Relaxed structures: MgZnGaAl3O8

In MgZnGaAl3O8, every Zn atom was replaced by Cu or Cd. Each began in the structure of MgZnGaAl3O8, and the atoms and the lattice relaxed within its symmetry.

MgCdGaAl3O8 (R3m), held on the lattice of MgZnGaAl3O8, relaxed in PBEsol (VASP):
{"group": "R3m", "cell": {"a": 5.753, "c": 14.256}, "sites": [["Al", "9b", 0.0013, 0.5006, 0.0002], ["Cd", "3a", 0, 0, 0.8726], ["Ga", "3a", 0, 0, 0.4998], ["Mg", "3a", 0, 0, 0.1255], ["O", "3a", 0, 0, 0.2633], ["O", "3a", 0, 0, 0.7302], ["O", "9b", 0.0466, 0.5233, 0.2601], ["O", "9b", 0.182, 0.3641, 0.0759]]}
